Orthorhombic InMnO2 from first principles

The starting structure is that of AgAlO2 (Pna21), with Al replaced by Mn, and Ag replaced by In.

VASP relaxed the atoms and the lattice in PBE+U, with PBE PAW potentials (O, Mn_pv, In_d), a 520 eV cutoff, Gaussian smearing of 0.05 eV, U = 3.9 eV on Mn d and 4×3×4 k-points along the computed cell's own vectors. r2SCAN was run once at that geometry, with no U, from the same starting spins. The spins are collinear and spin–orbit coupling is left out, so no moment has an orbital part. An atom's moment is the part within a sphere round it, so the atoms' moments needn't add up to the cell's. In a test, such moments on V to Ni lay typically 0.2 to 0.4 μB from measured ordered moments. In a test, a search of spin orders like the one below ended with antiparallel spins for three in four known antiferromagnets, and with parallel ones for seven in eight ferromagnets.

Computing times, on virtual CPUs of a shared server
Method | k-points | Work | Runs | Total CPU time
PBE+U (VASP) | 4×3×4 | 1 cell of 16 atoms, relaxed | 12 | 2.6 h
r2SCAN (VASP) | 4×3×4 | 1 cell of 16 atoms, fixed geometry | 1 | 31 min
A total includes any relaxation, mostly from another method's geometry, and further runs for band edges, spin states, other properties or references, whose cells and meshes can differ.

A machine-learned potential finds that the relaxed structure, once disturbed, distorts and gains about 40 meV per atom or more. In a metal, r2SCAN tends to overstate moments. The PBE+U formation energy is against the pure elements, each relaxed by the same method but with no U on Mn. It includes the fitted corrections of Wang et al. (2021) that the Materials Project uses: −0.687 eV for each O and −1.668 eV for each Mn. In a test on known compounds, such values lay typically 0.05 eV per atom from measured enthalpies, and over 0.18 in one case of ten. It doesn't show whether the crystal is stable against other compounds.

Property | Method and value
Net spin moment of the 16-atom cell | PBE+U gives 0.00 μB, r2SCAN gives 0.00 μB
Formation energy | PBE+U gives −1.647 eV/atom
Volume | PBE+U gives 15.92 Å³ per atom

In PBE+U the state given has antiparallel spins that cancel, and no gap or one of under 0.1 eV. Its spins started with sizes of 5 μB on Mn. The crystal was first relaxed from a start with parallel spins, and two other patterns of signs were then tried at that geometry. The lower lay 46 meV per atom of Mn below the first state, so it was relaxed in its turn and is the one given. The first had parallel spins, with a net moment of 20.02 μB for this cell. An order that wasn't tried may lie lower. The relaxation kept the symmetry of the atoms and their starting spins. Any distortions of under 0.02 Å were then averaged out.

The crystal is orthorhombic (Pna21). Its 16-atom cell in JSON:
{"lattice_angstrom": [[6.1, 0.0, 0.0], [0.0, 7.1704, 0.0], [0.0, 0.0, 5.824]], "species": ["O", "O", "O", "O", "O", "O", "O", "O", "Mn", "Mn", "Mn", "Mn", "In", "In", "In", "In"], "fractional": [[0.4105, 0.1337, 0.6127], [0.5895, 0.8663, 0.1127], [0.0895, 0.6337, 0.1127], [0.9105, 0.3663, 0.6127], [0.4205, 0.6125, 0.6357], [0.9205, 0.8875, 0.6357], [0.0795, 0.1125, 0.1357], [0.5795, 0.3875, 0.1357], [0.9193, 0.8749, 0.0], [0.5807, 0.3749, 0.5], [0.0807, 0.1251, 0.5], [0.4193, 0.6251, 0.0], [0.4208, 0.1274, 0.9994], [0.5792, 0.8726, 0.4994], [0.0792, 0.6274, 0.4994], [0.9208, 0.3726, 0.9994]]}

Spin moments in μB, in the same order of atoms:
PBE+U: 0.00 0.00 0.00 0.00 0.00 0.00 0.00 0.00 4.57 4.57 −4.57 −4.57 0.00 0.00 0.00 0.00
r2SCAN: 0.00 0.00 0.00 0.00 0.00 0.00 0.00 0.00 4.44 4.44 −4.44 −4.44 0.01 −0.01 0.01 −0.01